Relaxed structures: Ti4C3O

One point defect at a time was put into Ti4C3O: C vacancy (site 2 of 2); Ti vacancy (next to 4 C and 2 O). The perfect cell has 32 atoms. Its lattice was held, and the atoms relaxed.

Ti4C3O (Cmmm), relaxed in r2SCAN+D3(BJ)-ATM:
{"group": "Cmmm", "cell": {"a": 6.107, "b": 8.595, "c": 3.03}, "sites": [["C", "2c", 0, 0.5, 0.5], ["C", "4e", 0.25, 0.25, 0], ["O", "2d", 0, 0, 0.5], ["Ti", "4g", 0.2377, 0.5, 0], ["Ti", "4j", 0, 0.2525, 0.5]]}

A neutral C vacancy (site 2 of 2) in Ti4C3O (Cmmm), 32-atom cell, relaxed in r2SCAN:
{"group": "C2/m", "cell": {"a": 10.571, "b": 12.155, "c": 6.121, "beta": 125.39}, "sites": [["C", "2b", 0, 0.5, 0], ["C", "2c", 0, 0, 0.5], ["C", "2d", 0, 0.5, 0.5], ["C", "4g", 0, 0.2485, 0], ["C", "4h", 0, 0.2481, 0.5], ["C", "8j", 0.2486, 0.1241, 0.4962], ["O", "8j", 0.2483, 0.1233, 0.9998], ["Ti", "4i", 0.2375, 0.5, 0.7305], ["Ti", "4i", 0.2463, 0, 0.7296], ["Ti", "8j", 0.0013, 0.1304, 0.2608], ["Ti", "8j", 0.0024, 0.3752, 0.2501], ["Ti", "8j", 0.2461, 0.2489, 0.2588]]}

A neutral C vacancy (site 2 of 2) in Ti4C3O (Cmmm), 32-atom cell, relaxed in PBEsol:
{"group": "C2/m", "cell": {"a": 10.489, "b": 12.067, "c": 6.076, "beta": 125.4}, "sites": [["C", "2a", 0, 0, 0], ["C", "2c", 0, 0, 0.5], ["C", "2d", 0, 0.5, 0.5], ["C", "4g", 0, 0.2512, 0], ["C", "4h", 0, 0.2518, 0.5], ["C", "8j", 0.2486, 0.3758, 0.0008], ["O", "8j", 0.2484, 0.3767, 0.4968], ["Ti", "4i", 0.238, 0, 0.7445], ["Ti", "4i", 0.2466, 0.5, 0.7616], ["Ti", "8j", 0.001, 0.3699, 0.742], ["Ti", "8j", 0.0019, 0.1249, 0.7539], ["Ti", "8j", 0.2465, 0.2511, 0.2352]]}

A neutral C vacancy (site 2 of 2) in Ti4C3O (Cmmm), 32-atom cell, relaxed in r2SCAN+D3(BJ)-ATM:
{"group": "C2/m", "cell": {"a": 10.544, "b": 12.121, "c": 6.107, "beta": 125.39}, "sites": [["C", "2b", 0, 0.5, 0], ["C", "2c", 0, 0, 0.5], ["C", "2d", 0, 0.5, 0.5], ["C", "4g", 0, 0.2485, 0], ["C", "4h", 0, 0.248, 0.5], ["C", "8j", 0.2486, 0.1241, 0.4962], ["O", "8j", 0.2484, 0.1234, 0.9997], ["Ti", "4i", 0.2378, 0.5, 0.7311], ["Ti", "4i", 0.2464, 0, 0.7299], ["Ti", "8j", 0.0012, 0.1302, 0.2604], ["Ti", "8j", 0.0024, 0.3752, 0.2502], ["Ti", "8j", 0.2463, 0.249, 0.2587]]}

A neutral Ti vacancy (next to 4 C and 2 O) in Ti4C3O (Cmmm), 32-atom cell, relaxed in r2SCAN:
{"group": "Imm2", "cell": {"a": 8.618, "b": 12.155, "c": 6.121}, "sites": [["C", "4c", 0.2429, 0, 0.2525], ["C", "4c", 0.2479, 0.5, 0.251], ["C", "4d", 0, 0.1248, 0.5032], ["C", "4d", 0, 0.3705, 0.4905], ["C", "8e", 0.2486, 0.2513, 0.7492], ["O", "4d", 0, 0.1245, 0.0002], ["O", "4d", 0, 0.3658, 0.0121], ["Ti", "2a", 0, 0, 0.2621], ["Ti", "2a", 0, 0, 0.7426], ["Ti", "2b", 0, 0.5, 0.258], ["Ti", "4d", 0, 0.2458, 0.2566], ["Ti", "4d", 0, 0.2549, 0.7367], ["Ti", "8e", 0.2426, 0.3766, 0.5021], ["Ti", "8e", 0.2482, 0.3764, 0.9969]]}

A neutral Ti vacancy (next to 4 C and 2 O) in Ti4C3O (Cmmm), 32-atom cell, relaxed in PBEsol:
{"group": "Imm2", "cell": {"a": 8.549, "b": 12.067, "c": 6.076}, "sites": [["C", "4c", 0.2442, 0.5, 0.2523], ["C", "4c", 0.2484, 0, 0.2508], ["C", "4d", 0, 0.1284, 0.4923], ["C", "4d", 0, 0.3752, 0.5031], ["C", "8e", 0.249, 0.249, 0.7491], ["O", "4d", 0, 0.133, 0.0111], ["O", "4d", 0, 0.3752, 0.0005], ["Ti", "2a", 0, 0, 0.2557], ["Ti", "2b", 0, 0.5, 0.2608], ["Ti", "2b", 0, 0.5, 0.7433], ["Ti", "4d", 0, 0.2452, 0.7381], ["Ti", "4d", 0, 0.2537, 0.2564], ["Ti", "8e", 0.2435, 0.1236, 0.5015], ["Ti", "8e", 0.2483, 0.1238, 0.9974]]}

A neutral Ti vacancy (next to 4 C and 2 O) in Ti4C3O (Cmmm), 32-atom cell, relaxed in r2SCAN+D3(BJ)-ATM:
{"group": "Imm2", "cell": {"a": 8.595, "b": 12.121, "c": 6.107}, "sites": [["C", "4c", 0.2433, 0.5, 0.2524], ["C", "4c", 0.248, 0, 0.251], ["C", "4d", 0, 0.1293, 0.4908], ["C", "4d", 0, 0.3752, 0.5032], ["C", "8e", 0.2487, 0.2487, 0.7492], ["O", "4d", 0, 0.1339, 0.0118], ["O", "4d", 0, 0.3755, 0.0002], ["Ti", "2a", 0, 0, 0.2576], ["Ti", "2b", 0, 0.5, 0.2618], ["Ti", "2b", 0, 0.5, 0.7428], ["Ti", "4d", 0, 0.245, 0.7371], ["Ti", "4d", 0, 0.2541, 0.2567], ["Ti", "8e", 0.2427, 0.1234, 0.5021], ["Ti", "8e", 0.2481, 0.1236, 0.9969]]}
